Relaxed structures: C5H4N2O3S2

Biaxial strain was applied to C5H4N2O3S2 in the (001) plane. Positive strain is tensile. The atoms and the rest of the lattice relaxed, so that the only stress is the imposed one.

C5H4N2O3S2 (P-1), relaxed in r2SCAN+D3(BJ):
{"group": "P-1", "cell": {"a": 5.758, "b": 7.339, "c": 8.975, "alpha": 103.45, "beta": 100.84, "gamma": 104.27}, "sites": [["C", "2i", 0.0036, 0.2696, 0.6408], ["C", "2i", 0.0141, 0.538, 0.2664], ["C", "2i", 0.11, 0.6548, 0.7563], ["C", "2i", 0.229, 0.34, 0.0826], ["C", "2i", 0.3236, 0.7434, 0.6963], ["H", "2i", 0.1732, 0.1341, 0.4923], ["H", "2i", 0.2855, 0.3962, 0.5559], ["H", "2i", 0.3739, 0.029, 0.8339], ["H", "2i", 0.432, 0.9989, 0.2903], ["N", "2i", 0.169, 0.2667, 0.5574], ["N", "2i", 0.424, 0.9392, 0.7506], ["O", "2i", 0.1466, 0.8829, 0.3542], ["O", "2i", 0.3564, 0.288, 0.9979], ["O", "2i", 0.4043, 0.6431, 0.6], ["S", "2i", 0.002, 0.8252, 0.869], ["S", "2i", 0.2546, 0.5852, 0.1754]]}

C5H4N2O3S2 (P-1), relaxed in rVV10:
{"group": "P-1", "cell": {"a": 5.759, "b": 7.34, "c": 9.025, "alpha": 103.28, "beta": 100.79, "gamma": 103.88}, "sites": [["C", "2i", 0.0045, 0.2693, 0.642], ["C", "2i", 0.0152, 0.5381, 0.2661], ["C", "2i", 0.1069, 0.6551, 0.7548], ["C", "2i", 0.2327, 0.339, 0.0816], ["C", "2i", 0.3211, 0.744, 0.6949], ["H", "2i", 0.1761, 0.1316, 0.4934], ["H", "2i", 0.2889, 0.395, 0.5564], ["H", "2i", 0.3735, 0.0307, 0.8348], ["H", "2i", 0.4323, 0.9971, 0.2913], ["N", "2i", 0.1726, 0.2653, 0.5593], ["N", "2i", 0.4226, 0.9404, 0.7499], ["O", "2i", 0.1475, 0.8846, 0.3536], ["O", "2i", 0.3607, 0.2863, 0.9956], ["O", "2i", 0.4027, 0.6432, 0.5975], ["S", "2i", 0.0055, 0.1729, 0.134], ["S", "2i", 0.2564, 0.586, 0.1734]]}

C5H4N2O3S2 (P-1), -1.2% biaxial strain in the (001) plane, relaxed in r2SCAN+D3(BJ):
{"group": "P-1", "cell": {"a": 5.705, "b": 7.262, "c": 9.069, "alpha": 103.01, "beta": 100.82, "gamma": 104.46}, "sites": [["C", "2i", 0.0027, 0.2694, 0.6403], ["C", "2i", 0.0153, 0.538, 0.2668], ["C", "2i", 0.1091, 0.6569, 0.7552], ["C", "2i", 0.2303, 0.3405, 0.0832], ["C", "2i", 0.324, 0.7475, 0.6954], ["H", "2i", 0.174, 0.136, 0.4925], ["H", "2i", 0.2861, 0.4006, 0.5562], ["H", "2i", 0.3759, 0.0335, 0.8335], ["H", "2i", 0.4284, 0.992, 0.2903], ["N", "2i", 0.1693, 0.2689, 0.5575], ["N", "2i", 0.426, 0.9446, 0.7502], ["O", "2i", 0.1482, 0.8858, 0.3553], ["O", "2i", 0.3582, 0.2893, 0.9987], ["O", "2i", 0.4049, 0.648, 0.5993], ["S", "2i", 0.0005, 0.8276, 0.8673], ["S", "2i", 0.2558, 0.5874, 0.175]]}

C5H4N2O3S2 (P-1), -2.4% biaxial strain in the (001) plane, relaxed in r2SCAN+D3(BJ):
{"group": "P-1", "cell": {"a": 5.635, "b": 7.173, "c": 9.205, "alpha": 102.56, "beta": 100.76, "gamma": 104.46}, "sites": [["C", "2i", 0.002, 0.2693, 0.6397], ["C", "2i", 0.0167, 0.5379, 0.2673], ["C", "2i", 0.1073, 0.6592, 0.7538], ["C", "2i", 0.2321, 0.3406, 0.084], ["C", "2i", 0.3232, 0.7518, 0.6939], ["H", "2i", 0.1756, 0.138, 0.493], ["H", "2i", 0.2873, 0.4052, 0.5567], ["H", "2i", 0.3765, 0.0381, 0.8318], ["H", "2i", 0.4263, 0.9851, 0.2915], ["N", "2i", 0.1702, 0.2712, 0.5578], ["N", "2i", 0.4259, 0.9502, 0.7484], ["O", "2i", 0.1497, 0.8888, 0.3566], ["O", "2i", 0.3606, 0.29, 0.9998], ["O", "2i", 0.4051, 0.653, 0.5984], ["S", "2i", 0.0019, 0.1697, 0.1346], ["S", "2i", 0.2565, 0.5891, 0.1742]]}

C5H4N2O3S2 (P-1), -2.4% biaxial strain in the (001) plane, relaxed in rVV10:
{"group": "P-1", "cell": {"a": 5.62, "b": 7.165, "c": 9.294, "alpha": 102.42, "beta": 100.83, "gamma": 103.88}, "sites": [["C", "2i", 0.0037, 0.2694, 0.6408], ["C", "2i", 0.0173, 0.5376, 0.2669], ["C", "2i", 0.1036, 0.6602, 0.7523], ["C", "2i", 0.2358, 0.3392, 0.0832], ["C", "2i", 0.3201, 0.7531, 0.6928], ["H", "2i", 0.179, 0.1356, 0.494], ["H", "2i", 0.2917, 0.4042, 0.5577], ["H", "2i", 0.3739, 0.0405, 0.8319], ["H", "2i", 0.4275, 0.9826, 0.2922], ["N", "2i", 0.1742, 0.2699, 0.5595], ["N", "2i", 0.4233, 0.9523, 0.7477], ["O", "2i", 0.1499, 0.8904, 0.3563], ["O", "2i", 0.3651, 0.2881, 0.9979], ["O", "2i", 0.404, 0.6539, 0.597], ["S", "2i", 0.0101, 0.1671, 0.1372], ["S", "2i", 0.257, 0.5896, 0.1718]]}

C5H4N2O3S2 (P-1), -3.6% biaxial strain in the (001) plane, relaxed in r2SCAN+D3(BJ):
{"group": "P-1", "cell": {"a": 5.566, "b": 7.085, "c": 9.357, "alpha": 102.18, "beta": 100.62, "gamma": 104.45}, "sites": [["C", "2i", 0.0016, 0.2695, 0.6393], ["C", "2i", 0.0183, 0.5375, 0.268], ["C", "2i", 0.105, 0.6618, 0.752], ["C", "2i", 0.2341, 0.3402, 0.085], ["C", "2i", 0.3221, 0.7563, 0.6922], ["H", "2i", 0.1775, 0.1403, 0.4935], ["H", "2i", 0.2886, 0.4101, 0.5572], ["H", "2i", 0.3762, 0.043, 0.8298], ["H", "2i", 0.4245, 0.9781, 0.2928], ["N", "2i", 0.1713, 0.2737, 0.558], ["N", "2i", 0.4253, 0.9562, 0.7465], ["O", "2i", 0.1509, 0.8915, 0.3578], ["O", "2i", 0.3632, 0.2902, 0.0011], ["O", "2i", 0.4051, 0.6583, 0.5976], ["S", "2i", 0.0049, 0.1665, 0.1368], ["S", "2i", 0.2568, 0.5907, 0.1732]]}

C5H4N2O3S2 (P-1), -3.6% biaxial strain in the (001) plane, relaxed in rVV10:
{"group": "P-1", "cell": {"a": 5.551, "b": 7.077, "c": 9.446, "alpha": 102.0, "beta": 100.64, "gamma": 103.88}, "sites": [["C", "2i", 0.0032, 0.2698, 0.6402], ["C", "2i", 0.0187, 0.5372, 0.2675], ["C", "2i", 0.1014, 0.6628, 0.7509], ["C", "2i", 0.2381, 0.3388, 0.0841], ["C", "2i", 0.3191, 0.7577, 0.6915], ["H", "2i", 0.181, 0.1383, 0.4942], ["H", "2i", 0.2933, 0.4094, 0.558], ["H", "2i", 0.3733, 0.0455, 0.8303], ["H", "2i", 0.4257, 0.9756, 0.293], ["N", "2i", 0.1753, 0.2728, 0.5594], ["N", "2i", 0.423, 0.9583, 0.7465], ["O", "2i", 0.1508, 0.8929, 0.3575], ["O", "2i", 0.3683, 0.2885, 0.9994], ["O", "2i", 0.4046, 0.6599, 0.5965], ["S", "2i", 0.013, 0.1638, 0.1392], ["S", "2i", 0.2573, 0.5912, 0.1709]]}

C5H4N2O3S2 (P-1), -3.6% biaxial strain in the (001) plane, other dimensions held, relaxed in r2SCAN+D3(BJ):
{"group": "P-1", "cell": {"a": 5.567, "b": 7.085, "c": 8.906, "alpha": 103.03, "beta": 100.44, "gamma": 104.45}, "sites": [["C", "2i", 0.0091, 0.269, 0.6412], ["C", "2i", 0.0142, 0.5367, 0.2659], ["C", "2i", 0.1076, 0.6621, 0.7529], ["C", "2i", 0.2372, 0.3367, 0.082], ["C", "2i", 0.3255, 0.7552, 0.6914], ["H", "2i", 0.1852, 0.1334, 0.4908], ["H", "2i", 0.2963, 0.4049, 0.5545], ["H", "2i", 0.3806, 0.0447, 0.8372], ["H", "2i", 0.4201, 0.9786, 0.2916], ["N", "2i", 0.1809, 0.2695, 0.5582], ["N", "2i", 0.4293, 0.9559, 0.7491], ["O", "2i", 0.1445, 0.8909, 0.3542], ["O", "2i", 0.3699, 0.2849, 0.996], ["O", "2i", 0.4076, 0.6547, 0.5915], ["S", "2i", 0.0086, 0.1643, 0.1366], ["S", "2i", 0.2574, 0.5882, 0.171]]}

C5H4N2O3S2 (P-1), -3.6% biaxial strain in the (001) plane, other dimensions held, relaxed in rVV10:
{"group": "P-1", "cell": {"a": 5.552, "b": 7.077, "c": 8.988, "alpha": 102.85, "beta": 100.44, "gamma": 103.88}, "sites": [["C", "2i", 0.0118, 0.2695, 0.6428], ["C", "2i", 0.0146, 0.5362, 0.2656], ["C", "2i", 0.1036, 0.6632, 0.751], ["C", "2i", 0.2411, 0.3354, 0.0814], ["C", "2i", 0.3216, 0.7566, 0.6895], ["H", "2i", 0.1903, 0.1316, 0.4926], ["H", "2i", 0.3015, 0.4043, 0.5554], ["H", "2i", 0.3774, 0.0469, 0.8368], ["H", "2i", 0.4221, 0.9764, 0.2931], ["N", "2i", 0.1863, 0.2687, 0.5604], ["N", "2i", 0.4262, 0.9578, 0.7479], ["O", "2i", 0.1431, 0.892, 0.3529], ["O", "2i", 0.375, 0.2832, 0.9945], ["O", "2i", 0.4051, 0.6558, 0.5887], ["S", "2i", 0.0177, 0.1619, 0.1401], ["S", "2i", 0.2576, 0.5886, 0.1684]]}
